Relaxed structures: Cd3HgSe2Te2

In Cd3HgSe2Te2, every Cd atom was replaced by Mg, Mn or Pb. Each began in the structure of Cd3HgSe2Te2, and the atoms and the lattice relaxed within its symmetry.

Cd3HgSe2Te2 (P3m1), relaxed in r2SCAN (our DFT code):
{"group": "P3m1", "cell": {"a": 4.492, "c": 14.695}, "sites": [["Cd", "1a", 0, 0, 0.2579], ["Cd", "1c", "2/3", "1/3", 0.4914], ["Cd", "1c", "2/3", "1/3", 0.9923], ["Hg", "1a", 0, 0, 0.7576], ["Se", "1a", 0, 0, 0.439], ["Se", "1a", 0, 0, 0.9401], ["Te", "1c", "2/3", "1/3", 0.1862], ["Te", "1c", "2/3", "1/3", 0.6854]]}

Cd3HgSe2Te2 (P3m1), relaxed in vdW-DF3-opt1 (Quantum ESPRESSO):
{"group": "P3m1", "cell": {"a": 4.458, "c": 14.631}, "sites": [["Cd", "1a", 0, 0, 0.2582], ["Cd", "1c", "2/3", "1/3", 0.491], ["Cd", "1c", "2/3", "1/3", 0.9927], ["Hg", "1a", 0, 0, 0.7585], ["Se", "1a", 0, 0, 0.4387], ["Se", "1a", 0, 0, 0.9404], ["Te", "1c", "2/3", "1/3", 0.1859], ["Te", "1c", "2/3", "1/3", 0.6845]]}

Cd3HgSe2Te2 (P3m1), relaxed in AM05 (VASP):
{"group": "P3m1", "cell": {"a": 4.475, "c": 14.645}, "sites": [["Cd", "1a", 0, 0, 0.2577], ["Cd", "1c", "2/3", "1/3", 0.4917], ["Cd", "1c", "2/3", "1/3", 0.9929], ["Hg", "1a", 0, 0, 0.7572], ["Se", "1a", 0, 0, 0.4388], ["Se", "1a", 0, 0, 0.9397], ["Te", "1c", "2/3", "1/3", 0.1864], ["Te", "1c", "2/3", "1/3", 0.6856]]}

Cd3HgSe2Te2 (P3m1), relaxed in HSE12 (our DFT code):
{"group": "P3m1", "cell": {"a": 4.487, "c": 14.67}, "sites": [["Cd", "1a", 0, 0, 0.2578], ["Cd", "1c", "2/3", "1/3", 0.4921], ["Cd", "1c", "2/3", "1/3", 0.9922], ["Hg", "1a", 0, 0, 0.7572], ["Se", "1a", 0, 0, 0.439], ["Se", "1a", 0, 0, 0.9394], ["Te", "1c", "2/3", "1/3", 0.1862], ["Te", "1c", "2/3", "1/3", 0.6862]]}

Cd3HgSe2Te2 (P3m1), relaxed in HSE06 (VASP):
{"group": "P3m1", "cell": {"a": 4.5, "c": 14.707}, "sites": [["Cd", "1a", 0, 0, 0.2577], ["Cd", "1c", "2/3", "1/3", 0.4921], ["Cd", "1c", "2/3", "1/3", 0.9923], ["Hg", "1a", 0, 0, 0.757], ["Se", "1a", 0, 0, 0.439], ["Se", "1a", 0, 0, 0.9394], ["Te", "1c", "2/3", "1/3", 0.1863], ["Te", "1c", "2/3", "1/3", 0.6862]]}

Cd3HgSe2Te2 (P3m1), relaxed in rev-vdW-DF2 (CP2K):
{"group": "P3m1", "cell": {"a": 4.536, "c": 14.908}, "sites": [["Cd", "1a", 0, 0, 0.258], ["Cd", "1c", "2/3", "1/3", 0.491], ["Cd", "1c", "2/3", "1/3", 0.993], ["Hg", "1a", 0, 0, 0.7587], ["Se", "1a", 0, 0, 0.4384], ["Se", "1a", 0, 0, 0.9403], ["Te", "1c", "2/3", "1/3", 0.186], ["Te", "1c", "2/3", "1/3", 0.6844]]}

Mg3HgSe2Te2 (P3m1), relaxed in PBEsol (our DFT code):
{"group": "P3m1", "cell": {"a": 4.412, "c": 14.244}, "sites": [["Hg", "1a", 0, 0, 0.7594], ["Mg", "1a", 0, 0, 0.2591], ["Mg", "1c", "2/3", "1/3", 0.4852], ["Mg", "1c", "2/3", "1/3", 0.9903], ["Se", "1a", 0, 0, 0.4399], ["Se", "1a", 0, 0, 0.946], ["Te", "1c", "2/3", "1/3", 0.1874], ["Te", "1c", "2/3", "1/3", 0.6827]]}

Mg3HgSe2Te2 (P3m1), relaxed in AM05 (VASP):
{"group": "P3m1", "cell": {"a": 4.429, "c": 14.309}, "sites": [["Hg", "1a", 0, 0, 0.7589], ["Mg", "1a", 0, 0, 0.2591], ["Mg", "1c", "2/3", "1/3", 0.4853], ["Mg", "1c", "2/3", "1/3", 0.9907], ["Se", "1a", 0, 0, 0.4396], ["Se", "1a", 0, 0, 0.9458], ["Te", "1c", "2/3", "1/3", 0.1878], ["Te", "1c", "2/3", "1/3", 0.6828]]}

Mg3HgSe2Te2 (P3m1), relaxed in HSE12 (our DFT code):
{"group": "P3m1", "cell": {"a": 4.42, "c": 14.335}, "sites": [["Hg", "1a", 0, 0, 0.7593], ["Mg", "1a", 0, 0, 0.259], ["Mg", "1c", "2/3", "1/3", 0.4857], ["Mg", "1c", "2/3", "1/3", 0.9915], ["Se", "1a", 0, 0, 0.4388], ["Se", "1a", 0, 0, 0.9455], ["Te", "1c", "2/3", "1/3", 0.1878], ["Te", "1c", "2/3", "1/3", 0.6823]]}

Mg3HgSe2Te2 (P3m1), relaxed in HSE06 (VASP):
{"group": "P3m1", "cell": {"a": 4.422, "c": 14.345}, "sites": [["Hg", "1a", 0, 0, 0.7593], ["Mg", "1a", 0, 0, 0.2591], ["Mg", "1c", "2/3", "1/3", 0.4853], ["Mg", "1c", "2/3", "1/3", 0.9918], ["Se", "1a", 0, 0, 0.4387], ["Se", "1a", 0, 0, 0.9461], ["Te", "1c", "2/3", "1/3", 0.1879], ["Te", "1c", "2/3", "1/3", 0.6818]]}

Mn3HgSe2Te2 (P3m1), spin-polarized, not the ground state, relaxed in PBEsol (our DFT code):
{"group": "P3m1", "cell": {"a": 4.322, "c": 13.971}, "sites": [["Hg", "1a", 0, 0, 0.7612], ["Mn", "1a", 0, 0, 0.2604], ["Mn", "1c", "2/3", "1/3", 0.482], ["Mn", "1c", "2/3", "1/3", 0.9927], ["Se", "1a", 0, 0, 0.4397], ["Se", "1a", 0, 0, 0.9506], ["Te", "1c", "2/3", "1/3", 0.1886], ["Te", "1c", "2/3", "1/3", 0.6748]]}

Mn3HgSe2Te2 (P3m1), spin-polarized, not the ground state, relaxed in AM05 (VASP):
{"group": "P3m1", "cell": {"a": 4.346, "c": 14.035}, "sites": [["Hg", "1a", 0, 0, 0.7604], ["Mn", "1a", 0, 0, 0.2602], ["Mn", "1c", "2/3", "1/3", 0.4824], ["Mn", "1c", "2/3", "1/3", 0.9932], ["Se", "1a", 0, 0, 0.4395], ["Se", "1a", 0, 0, 0.9501], ["Te", "1c", "2/3", "1/3", 0.1889], ["Te", "1c", "2/3", "1/3", 0.6753]]}

Mn3HgSe2Te2 (P3m1), spin-polarized, not the ground state, relaxed in HSE12 (our DFT code):
{"group": "P3m1", "cell": {"a": 4.416, "c": 14.305}, "sites": [["Hg", "1a", 0, 0, 0.7592], ["Mn", "1a", 0, 0, 0.2588], ["Mn", "1c", "2/3", "1/3", 0.4862], ["Mn", "1c", "2/3", "1/3", 0.9917], ["Se", "1a", 0, 0, 0.4392], ["Se", "1a", 0, 0, 0.9458], ["Te", "1c", "2/3", "1/3", 0.1876], ["Te", "1c", "2/3", "1/3", 0.6815]]}

Mn3HgSe2Te2 (P3m1), spin-polarized, not the ground state, relaxed in HSE06 (VASP):
{"group": "P3m1", "cell": {"a": 4.415, "c": 14.288}, "sites": [["Hg", "1a", 0, 0, 0.7593], ["Mn", "1a", 0, 0, 0.2589], ["Mn", "1c", "2/3", "1/3", 0.4855], ["Mn", "1c", "2/3", "1/3", 0.992], ["Se", "1a", 0, 0, 0.4392], ["Se", "1a", 0, 0, 0.9467], ["Te", "1c", "2/3", "1/3", 0.1879], ["Te", "1c", "2/3", "1/3", 0.6806]]}

Pb3HgSe2Te2 (P3m1), unstable to distortion according to a learned potential, relaxed in PBEsol (our DFT code):
{"group": "P3m1", "cell": {"a": 4.575, "c": 17.144}, "sites": [["Hg", "1a", 0, 0, 0.7584], ["Pb", "1a", 0, 0, 0.2619], ["Pb", "1c", "2/3", "1/3", 0.5123], ["Pb", "1c", "2/3", "1/3", 0.9837], ["Se", "1a", 0, 0, 0.4409], ["Se", "1a", 0, 0, 0.9165], ["Te", "1c", "2/3", "1/3", 0.1719], ["Te", "1c", "2/3", "1/3", 0.7045]]}

Pb3HgSe2Te2 (P3m1), unstable to distortion according to a learned potential, relaxed in vdW-DF3-opt1 (Quantum ESPRESSO):
{"group": "P3m1", "cell": {"a": 4.576, "c": 17.242}, "sites": [["Hg", "1a", 0, 0, 0.759], ["Pb", "1a", 0, 0, 0.2624], ["Pb", "1c", "2/3", "1/3", 0.5123], ["Pb", "1c", "2/3", "1/3", 0.9842], ["Se", "1a", 0, 0, 0.4404], ["Se", "1a", 0, 0, 0.9167], ["Te", "1c", "2/3", "1/3", 0.1717], ["Te", "1c", "2/3", "1/3", 0.7034]]}

Pb3HgSe2Te2 (P3m1), unstable to distortion according to a learned potential, relaxed in AM05 (VASP):
{"group": "P3m1", "cell": {"a": 4.623, "c": 17.115}, "sites": [["Hg", "1a", 0, 0, 0.7576], ["Pb", "1a", 0, 0, 0.2614], ["Pb", "1c", "2/3", "1/3", 0.5115], ["Pb", "1c", "2/3", "1/3", 0.983], ["Se", "1a", 0, 0, 0.4415], ["Se", "1a", 0, 0, 0.9175], ["Te", "1c", "2/3", "1/3", 0.1725], ["Te", "1c", "2/3", "1/3", 0.705]]}

Pb3HgSe2Te2 (P3m1), unstable to distortion according to a learned potential, relaxed in HSE12 (our DFT code):
{"group": "P3m1", "cell": {"a": 4.575, "c": 17.708}, "sites": [["Hg", "1a", 0, 0, 0.7582], ["Pb", "1a", 0, 0, 0.2603], ["Pb", "1c", "2/3", "1/3", 0.5127], ["Pb", "1c", "2/3", "1/3", 0.982], ["Se", "1a", 0, 0, 0.4423], ["Se", "1a", 0, 0, 0.9151], ["Te", "1c", "2/3", "1/3", 0.1724], ["Te", "1c", "2/3", "1/3", 0.707]]}

Pb3HgSe2Te2 (P3m1), unstable to distortion according to a learned potential, relaxed in HSE06 (VASP):
{"group": "P3m1", "cell": {"a": 4.607, "c": 17.515}, "sites": [["Hg", "1a", 0, 0, 0.758], ["Pb", "1a", 0, 0, 0.2606], ["Pb", "1c", "2/3", "1/3", 0.5121], ["Pb", "1c", "2/3", "1/3", 0.9823], ["Se", "1a", 0, 0, 0.4422], ["Se", "1a", 0, 0, 0.9162], ["Te", "1c", "2/3", "1/3", 0.1725], ["Te", "1c", "2/3", "1/3", 0.7061]]}

Pb3HgSe2Te2 (P3m1), unstable to distortion according to a learned potential, relaxed in rev-vdW-DF2 (CP2K):
{"group": "P3m1", "cell": {"a": 4.643, "c": 17.611}, "sites": [["Hg", "1a", 0, 0, 0.7594], ["Pb", "1a", 0, 0, 0.2619], ["Pb", "1c", "2/3", "1/3", 0.5118], ["Pb", "1c", "2/3", "1/3", 0.984], ["Se", "1a", 0, 0, 0.4404], ["Se", "1a", 0, 0, 0.917], ["Te", "1c", "2/3", "1/3", 0.1724], ["Te", "1c", "2/3", "1/3", 0.7031]]}

Mg3HgSe2Te2 (P3m1), held on the lattice of Cd3HgSe2Te2, relaxed in r2SCAN (our DFT code):
{"group": "P3m1", "cell": {"a": 4.492, "c": 14.694}, "sites": [["Hg", "1a", 0, 0, 0.7593], ["Mg", "1a", 0, 0, 0.2589], ["Mg", "1c", "2/3", "1/3", 0.4865], ["Mg", "1c", "2/3", "1/3", 0.9923], ["Se", "1a", 0, 0, 0.4377], ["Se", "1a", 0, 0, 0.9449], ["Te", "1c", "2/3", "1/3", 0.188], ["Te", "1c", "2/3", "1/3", 0.6825]]}

Mg3HgSe2Te2 (P3m1), held on the lattice of Cd3HgSe2Te2, relaxed in PBEsol (our DFT code):
{"group": "P3m1", "cell": {"a": 4.449, "c": 14.57}, "sites": [["Hg", "1a", 0, 0, 0.7594], ["Mg", "1a", 0, 0, 0.2592], ["Mg", "1c", "2/3", "1/3", 0.487], ["Mg", "1c", "2/3", "1/3", 0.9913], ["Se", "1a", 0, 0, 0.4386], ["Se", "1a", 0, 0, 0.944], ["Te", "1c", "2/3", "1/3", 0.187], ["Te", "1c", "2/3", "1/3", 0.6834]]}

Mg3HgSe2Te2 (P3m1), held on the lattice of Cd3HgSe2Te2, relaxed in AM05 (VASP):
{"group": "P3m1", "cell": {"a": 4.475, "c": 14.65}, "sites": [["Hg", "1a", 0, 0, 0.7589], ["Mg", "1a", 0, 0, 0.2591], ["Mg", "1c", "2/3", "1/3", 0.487], ["Mg", "1c", "2/3", "1/3", 0.9917], ["Se", "1a", 0, 0, 0.4383], ["Se", "1a", 0, 0, 0.9439], ["Te", "1c", "2/3", "1/3", 0.1875], ["Te", "1c", "2/3", "1/3", 0.6836]]}

Mg3HgSe2Te2 (P3m1), held on the lattice of Cd3HgSe2Te2, relaxed in HSE12 (our DFT code):
{"group": "P3m1", "cell": {"a": 4.487, "c": 14.67}, "sites": [["Hg", "1a", 0, 0, 0.7589], ["Mg", "1a", 0, 0, 0.2589], ["Mg", "1c", "2/3", "1/3", 0.4872], ["Mg", "1c", "2/3", "1/3", 0.9922], ["Se", "1a", 0, 0, 0.4379], ["Se", "1a", 0, 0, 0.9438], ["Te", "1c", "2/3", "1/3", 0.1879], ["Te", "1c", "2/3", "1/3", 0.6834]]}

Mg3HgSe2Te2 (P3m1), held on the lattice of Cd3HgSe2Te2, relaxed in HSE06 (VASP):
{"group": "P3m1", "cell": {"a": 4.5, "c": 14.707}, "sites": [["Hg", "1a", 0, 0, 0.7587], ["Mg", "1a", 0, 0, 0.2589], ["Mg", "1c", "2/3", "1/3", 0.4868], ["Mg", "1c", "2/3", "1/3", 0.9925], ["Se", "1a", 0, 0, 0.4377], ["Se", "1a", 0, 0, 0.9443], ["Te", "1c", "2/3", "1/3", 0.1882], ["Te", "1c", "2/3", "1/3", 0.683]]}
